Relaxed structures: In2AlSb3

Films of In2AlSb3 with (010) faces were cut to different thicknesses. Each has the bulk's composition, and bare surfaces. Indices refer to the conventional cell of the ordered crystal (Cm). On the tetragonal axes of the simpler crystal in which Al and In aren't told apart, (010) is of the type {100}. The in-plane lattice was held at the bulk's, and all atoms relaxed.

In2AlSb3 (Cm), relaxed in PBEsol:
{"group": "Cm", "cell": {"a": 6.42, "b": 5.746, "c": 8.49, "beta": 103.12}, "sites": [["Al", "2a", 0.1014, 0, 0.6009], ["In", "2a", 0.2473, 0.5, 0.2564], ["In", "2a", 0.4215, 0, 0.9087], ["Sb", "2a", 0.1805, 0.5, 0.6492], ["Sb", "2a", 0.3063, 0, 0.3406], ["Sb", "2a", 0.4929, 0.5, 0.9943]]}

The (010) surface of In2AlSb3 (Cm), 5.8 Å film, relaxed in PBEsol:
12
Lattice="8.491 -0.0186 0 -1.4426 6.2557 0 0 0 15.877" pbc="T T F"
Sb 4.952 0.973 6.146
Sb 1.509 4.745 6.146
Sb 7.476 2.849 6.177
In 0.96 0.733 7.005
In 5.501 4.984 7.004
Al 3.23 2.859 7.36
Al 2.509 5.987 8.517
In 6.223 1.856 8.873
In 0.238 3.861 8.872
Sb 2.23 1.617 9.731
Sb 4.231 4.101 9.731
Sb 6.755 5.977 9.7

The (010) surface of In2AlSb3 (Cm), 8.6 Å film, relaxed in PBEsol:
18
Lattice="8.491 -0.0186 0 -1.4426 6.2557 0 0 0 18.7539" pbc="T T F"
Sb 5.103 0.985 6.299
In 1.169 0.976 6.446
Sb 7.499 2.964 6.407
Sb 1.577 4.889 6.596
In 5.759 5.24 6.661
Al 3.395 2.934 7.131
In 5.538 1.183 9.377
Sb 2.278 1.633 9.377
In -0.529 3.293 9.377
Sb 4.449 4.226 9.377
Al 1.767 5.203 9.377
Sb 6.936 6.17 9.377
Al 3.395 2.934 11.623
In 5.759 5.24 12.093
Sb 1.577 4.889 12.158
In 1.169 0.976 12.308
Sb 7.499 2.964 12.347
Sb 5.103 0.985 12.454

The (010) surface of In2AlSb3 (Cm), 11.5 Å film, relaxed in PBEsol:
24
Lattice="8.491 -0.0186 0 -1.4426 6.2557 0 0 0 21.6309" pbc="T T F"
Sb 5.188 1.134 6.102
Sb 7.636 3.058 6.064
Sb 1.695 4.994 6.456
In 1 0.858 6.793
In 5.55 5.048 6.788
Al 3.343 2.88 7.237
In -0.198 3.535 8.95
In 5.856 1.434 8.998
Al 2.043 5.524 9.183
Sb 6.92 6.122 9.516
Sb 2.302 1.783 9.632
Sb 4.48 4.172 9.568
Sb 1.581 4.911 11.998
Sb 5.201 1.044 12.063
Sb 7.641 2.994 12.115
Al 2.764 2.396 12.448
In 5.134 4.562 12.633
In 0.523 0.407 12.681
Al 2.621 6.007 14.394
In 6.271 1.92 14.843
In 0.279 3.986 14.838
Sb 2.417 1.866 15.175
Sb 4.466 4.262 15.529
Sb 6.915 6.186 15.567
